Relaxed structures: Cd2ZnSSe2

In Cd2ZnSSe2, one Se atom in 8 (site 3 of 4) was replaced by Br, Te or I. All runs used one cell of 24 atoms, in which the atoms and the lattice relaxed.

Cd2ZnSSe2 (Pm), relaxed in r2SCAN:
{"group": "Pm", "cell": {"a": 7.221, "b": 4.128, "c": 10.219, "beta": 90.32}, "sites": [["Cd", "1a", 0.0057, 0, 0.9965], ["Cd", "1a", 0.3449, 0, 0.6936], ["Cd", "1b", 0.1849, 0.5, 0.3349], ["Cd", "1b", 0.8234, 0.5, 0.6533], ["S", "1a", 0.3531, 0, 0.9418], ["S", "1b", 0.5152, 0.5, 0.2411], ["Se", "1a", 0.6514, 0, 0.5543], ["Se", "1a", 0.9862, 0, 0.2538], ["Se", "1b", 0.173, 0.5, 0.5931], ["Se", "1b", 0.8093, 0.5, 0.9123], ["Zn", "1a", 0.6556, 0, 0.3138], ["Zn", "1b", 0.4973, 0.5, 0.0115]]}

Cd2ZnSSe2 (Pm), relaxed in PBEsol:
{"group": "Pm", "cell": {"a": 7.163, "b": 4.097, "c": 10.139, "beta": 90.22}, "sites": [["Cd", "1a", 0.0066, 0, 0.9965], ["Cd", "1a", 0.3443, 0, 0.6936], ["Cd", "1b", 0.1846, 0.5, 0.3345], ["Cd", "1b", 0.8236, 0.5, 0.6538], ["S", "1a", 0.3534, 0, 0.9414], ["S", "1b", 0.5146, 0.5, 0.2413], ["Se", "1a", 0.6516, 0, 0.5549], ["Se", "1a", 0.9862, 0, 0.2538], ["Se", "1b", 0.1732, 0.5, 0.5927], ["Se", "1b", 0.8105, 0.5, 0.9125], ["Zn", "1a", 0.6545, 0, 0.3139], ["Zn", "1b", 0.497, 0.5, 0.0111]]}

Cd2ZnSSe2 (Pm), relaxed in PBE0:
{"group": "Pm", "cell": {"a": 7.235, "b": 4.144, "c": 10.239, "beta": 90.26}, "sites": [["Cd", "1a", 0.0061, 0, 0.9967], ["Cd", "1a", 0.3436, 0, 0.6916], ["Cd", "1b", 0.1833, 0.5, 0.3343], ["Cd", "1b", 0.8245, 0.5, 0.6545], ["S", "1a", 0.3521, 0, 0.9397], ["S", "1b", 0.5136, 0.5, 0.2417], ["Se", "1a", 0.6532, 0, 0.5566], ["Se", "1a", 0.9869, 0, 0.2535], ["Se", "1b", 0.1729, 0.5, 0.5922], ["Se", "1b", 0.8114, 0.5, 0.9131], ["Zn", "1a", 0.6555, 0, 0.3151], ["Zn", "1b", 0.497, 0.5, 0.0109]]}

Cd2ZnSSe2 (Pm), relaxed in HSE06:
{"group": "Pm", "cell": {"a": 7.242, "b": 4.148, "c": 10.247, "beta": 90.25}, "sites": [["Cd", "1a", 0.0061, 0, 0.9968], ["Cd", "1a", 0.3435, 0, 0.6915], ["Cd", "1b", 0.1832, 0.5, 0.3343], ["Cd", "1b", 0.8245, 0.5, 0.6546], ["S", "1a", 0.352, 0, 0.9395], ["S", "1b", 0.5135, 0.5, 0.2417], ["Se", "1a", 0.6533, 0, 0.5567], ["Se", "1a", 0.9869, 0, 0.2535], ["Se", "1b", 0.1729, 0.5, 0.5922], ["Se", "1b", 0.8116, 0.5, 0.9131], ["Zn", "1a", 0.6555, 0, 0.3152], ["Zn", "1b", 0.497, 0.5, 0.0108]]}

Br substituting for Se (site 3 of 4) in Cd2ZnSSe2 (Pm), 1 in 8, relaxed in r2SCAN:
24
Lattice="0 -8.2849 0 7.3373 -4.1424 0.0142 0.0204 4.1424 10.2592" pbc="T T T"
Zn 3.7 -6.227 0.102
Zn 3.7 -2.057 0.102
S 3.555 -6.202 2.47
S 3.555 -2.083 2.47
Se 0.129 -4.142 2.592
Br 0.139 0 2.592
Zn 2.747 -8.285 3.27
Zn 2.528 -4.142 3.254
Cd 5.899 -6.353 3.506
Cd 5.899 -1.932 3.506
Se 2.564 -4.142 5.711
Se 2.551 0 5.701
Se 6.105 -6.204 6.117
Se 6.105 -2.081 6.117
Cd 1.315 -6.205 6.74
Cd 1.315 -2.08 6.74
Cd 4.804 -4.142 7.114
Cd 4.809 0 7.102
Se 1.422 -2.053 9.396
Se 1.422 2.053 9.396
S 4.755 -4.142 9.664
S 4.747 0 9.668
Cd 7.275 -8.285 9.994
Cd 7.271 -4.142 10.216

Br substituting for Se (site 3 of 4) in Cd2ZnSSe2 (Pm), 1 in 8, relaxed in PBEsol:
24
Lattice="0 -8.2273 0 7.2708 -4.1136 0.0093 0.0136 4.1136 10.1721" pbc="T T T"
Zn 3.67 -6.182 0.094
Zn 3.67 -2.045 0.094
S 3.526 -6.156 2.448
S 3.526 -2.071 2.448
Se 0.127 -4.114 2.569
Br 0.137 0 2.576
Zn 2.711 -8.227 3.239
Zn 2.515 -4.114 3.225
Cd 5.85 -6.306 3.465
Cd 5.85 -1.922 3.465
Se 2.532 -4.114 5.668
Se 2.523 0 5.662
Se 6.045 -6.157 6.056
Se 6.045 -2.07 6.056
Cd 1.298 -6.163 6.688
Cd 1.298 -2.065 6.688
Cd 4.758 -4.114 7.05
Cd 4.772 0 7.033
Se 1.394 -2.036 9.32
Se 1.394 2.036 9.32
S 4.702 -4.114 9.573
S 4.697 0 9.574
Cd 7.2 -8.227 9.914
Cd 7.189 -4.114 10.123

Br substituting for Se (site 3 of 4) in Cd2ZnSSe2 (Pm), 1 in 8, relaxed in HSE06:
24
Lattice="0 -8.3468 0 7.3579 -4.1734 0.0117 0.0169 4.1734 10.2758" pbc="T T T"
Zn 3.714 -6.275 0.096
Zn 3.714 -2.072 0.096
S 3.575 -6.25 2.485
S 3.575 -2.096 2.485
Se 0.121 -4.173 2.6
Br 0.129 0 2.602
Zn 2.753 -8.347 3.286
Zn 2.538 -4.173 3.271
Cd 5.926 -6.4 3.501
Cd 5.926 -1.947 3.501
Se 2.554 -4.173 5.748
Se 2.544 0 5.735
Se 6.115 -6.251 6.117
Se 6.115 -2.096 6.117
Cd 1.306 -6.253 6.754
Cd 1.306 -2.093 6.754
Cd 4.827 -4.173 7.104
Cd 4.831 0 7.093
Se 1.407 -2.067 9.415
Se 1.407 2.067 9.415
S 4.776 -4.173 9.657
S 4.767 0 9.661
Cd 7.297 -8.347 9.999
Cd 7.291 -4.173 10.235

Te substituting for Se (site 3 of 4) in Cd2ZnSSe2 (Pm), 1 in 8, relaxed in r2SCAN:
24
Lattice="0 -8.3061 0 7.273 -4.1531 0.0268 0.0379 4.1531 10.2627" pbc="T T T"
Zn 3.655 -6.24 0.128
Zn 3.655 -2.067 0.128
S 3.534 -6.228 2.483
S 3.534 -2.079 2.483
Se 0.115 -4.153 2.607
Te 0.085 0 2.59
Zn 2.606 -8.306 3.244
Zn 2.512 -4.153 3.241
Cd 5.881 -6.313 3.518
Cd 5.881 -1.993 3.518
Se 2.565 -4.153 5.701
Se 2.585 0 5.703
Se 6.042 -6.248 6.155
Se 6.042 -2.058 6.155
Cd 1.321 -6.238 6.688
Cd 1.321 -2.068 6.688
Cd 4.799 -4.153 7.128
Cd 4.772 0 7.167
Se 1.434 -2.056 9.341
Se 1.434 2.056 9.341
S 4.745 -4.153 9.68
S 4.717 0 9.686
Cd 7.263 -8.306 10.106
Cd 7.269 -4.153 10.259

Te substituting for Se (site 3 of 4) in Cd2ZnSSe2 (Pm), 1 in 8, relaxed in PBEsol:
24
Lattice="0 -8.2415 0 7.214 -4.1207 0.018 0.0255 4.1207 10.1808" pbc="T T T"
Zn 3.626 -6.192 0.118
Zn 3.626 -2.05 0.118
S 3.507 -6.178 2.46
S 3.507 -2.064 2.46
Se 0.111 -4.121 2.584
Te 0.087 0 2.573
Zn 2.594 -8.241 3.219
Zn 2.497 -4.121 3.214
Cd 5.833 -6.263 3.477
Cd 5.833 -1.979 3.477
Se 2.535 -4.121 5.66
Se 2.556 0 5.662
Se 5.983 -6.2 6.092
Se 5.983 -2.041 6.092
Cd 1.299 -6.19 6.637
Cd 1.299 -2.052 6.637
Cd 4.757 -4.121 7.063
Cd 4.731 0 7.107
Se 1.4 -2.04 9.267
Se 1.4 2.04 9.267
S 4.692 -4.121 9.591
S 4.666 0 9.603
Cd 7.187 -8.241 10.023
Cd 7.189 -4.121 10.167

Te substituting for Se (site 3 of 4) in Cd2ZnSSe2 (Pm), 1 in 8, relaxed in PBE0:
24
Lattice="0 -8.335 0 7.2866 -4.1675 0.0216 0.0306 4.1675 10.2829" pbc="T T T"
Zn 3.664 -6.261 0.119
Zn 3.664 -2.074 0.119
S 3.551 -6.249 2.492
S 3.551 -2.086 2.492
Se 0.108 -4.168 2.608
Te 0.088 0 2.594
Zn 2.615 -8.335 3.265
Zn 2.515 -4.168 3.26
Cd 5.904 -6.331 3.51
Cd 5.904 -2.004 3.51
Se 2.55 -4.168 5.735
Se 2.57 0 5.739
Se 6.047 -6.268 6.149
Se 6.047 -2.067 6.149
Cd 1.308 -6.259 6.714
Cd 1.308 -2.076 6.714
Cd 4.81 -4.168 7.118
Cd 4.787 0 7.156
Se 1.413 -2.064 9.367
Se 1.413 2.064 9.367
S 4.754 -4.168 9.674
S 4.728 0 9.679
Cd 7.268 -8.335 10.13
Cd 7.272 -4.168 10.275

Te substituting for Se (site 3 of 4) in Cd2ZnSSe2 (Pm), 1 in 8, relaxed in HSE06:
24
Lattice="0 -8.3441 0 7.2936 -4.172 0.0212 0.03 4.172 10.2916" pbc="T T T"
Zn 3.667 -6.268 0.119
Zn 3.667 -2.076 0.119
S 3.555 -6.256 2.495
S 3.555 -2.088 2.495
Se 0.107 -4.172 2.61
Te 0.088 0 2.597
Zn 2.618 -8.344 3.269
Zn 2.517 -4.172 3.264
Cd 5.91 -6.337 3.512
Cd 5.91 -2.007 3.512
Se 2.551 -4.172 5.741
Se 2.571 0 5.745
Se 6.052 -6.275 6.153
Se 6.052 -2.069 6.153
Cd 1.309 -6.266 6.721
Cd 1.309 -2.078 6.721
Cd 4.815 -4.172 7.122
Cd 4.792 0 7.16
Se 1.412 -2.067 9.375
Se 1.412 2.067 9.375
S 4.758 -4.172 9.68
S 4.732 0 9.686
Cd 7.274 -8.344 10.139
Cd 7.278 -4.172 10.284

I substituting for Se (site 3 of 4) in Cd2ZnSSe2 (Pm), 1 in 8, relaxed in r2SCAN:
24
Lattice="0 -8.3245 0 7.3678 -4.1622 0.0194 0.0277 4.1622 10.2866" pbc="T T T"
Zn 3.718 -10.383 0.097
Zn 3.718 -6.266 0.097
S 3.569 -6.231 2.473
S 3.569 -2.093 2.473
Se 0.153 -4.162 2.579
I 0.084 0 2.626
Zn 2.547 -4.162 3.244
Zn 2.846 -8.324 3.308
Cd 5.859 -10.129 3.578
Cd 5.859 -6.52 3.578
Se 2.588 -4.162 5.713
Se 2.588 0 5.737
Se 6.138 -6.244 6.172
Se 6.138 -2.08 6.172
Cd 1.337 -6.23 6.743
Cd 1.337 -2.095 6.743
Cd 4.827 -4.162 7.131
Cd 4.834 0 7.149
Se 1.445 -2.057 9.402
Se 1.445 2.057 9.402
S 4.787 -4.162 9.688
S 4.763 0 9.696
Cd 7.311 -8.324 9.926
Cd 7.315 -4.162 10.231

I substituting for Se (site 3 of 4) in Cd2ZnSSe2 (Pm), 1 in 8, relaxed in PBEsol:
24
Lattice="0 -8.2656 0 7.3004 -4.1328 0.0122 0.0177 4.1328 10.1983" pbc="T T T"
Zn 3.686 -10.312 0.088
Zn 3.686 -6.219 0.088
S 3.539 -6.184 2.45
S 3.539 -2.082 2.45
Se 0.143 -4.133 2.556
I 0.091 0 2.605
Zn 2.529 -4.133 3.217
Zn 2.814 -8.266 3.277
Cd 5.814 -10.076 3.53
Cd 5.814 -6.456 3.53
Se 2.552 -4.133 5.67
Se 2.557 0 5.696
Se 6.074 -6.197 6.106
Se 6.074 -2.069 6.106
Cd 1.317 -6.187 6.69
Cd 1.317 -2.079 6.69
Cd 4.778 -4.133 7.063
Cd 4.794 0 7.079
Se 1.411 -2.038 9.325
Se 1.411 2.038 9.325
S 4.728 -4.133 9.593
S 4.709 0 9.603
Cd 7.232 -8.266 9.846
Cd 7.224 -4.133 10.136

I substituting for Se (site 3 of 4) in Cd2ZnSSe2 (Pm), 1 in 8, relaxed in HSE06:
24
Lattice="0 -8.3746 0 7.3853 -4.1873 0.019 0.0272 4.1873 10.3243" pbc="T T T"
Zn 3.726 -10.446 0.093
Zn 3.726 -6.303 0.093
S 3.591 -6.27 2.488
S 3.591 -2.105 2.488
Se 0.144 -4.187 2.587
I 0.087 0 2.638
Zn 2.862 -8.375 3.34
Zn 2.553 -4.187 3.274
Cd 5.887 -10.199 3.583
Cd 5.887 -6.55 3.583
Se 2.579 -4.187 5.762
Se 2.58 0 5.782
Se 6.146 -6.282 6.181
Se 6.146 -2.093 6.181
Cd 1.328 -6.269 6.774
Cd 1.328 -2.106 6.774
Cd 4.849 -4.187 7.138
Cd 4.854 0 7.153
Se 1.427 -2.071 9.438
Se 1.427 2.071 9.438
S 4.806 -4.187 9.7
S 4.788 0 9.707
Cd 7.332 -8.375 9.976
Cd 7.331 -4.187 10.274
